Relaxed structures: VH2

In VH2, every V atom was replaced by Ti, Cr or Nb. Each began in the structure of VH2, and the atoms and the lattice relaxed within its symmetry.

CrH2 (Fm-3m), held on the lattice of VH2, spin-polarized, relaxed in PBE (VASP):
{"group": "Fm-3m", "cell": {"a": 4.211}, "sites": [["Cr", "4a", 0, 0, 0], ["H", "8c", 0.25, 0.25, 0.25]]}
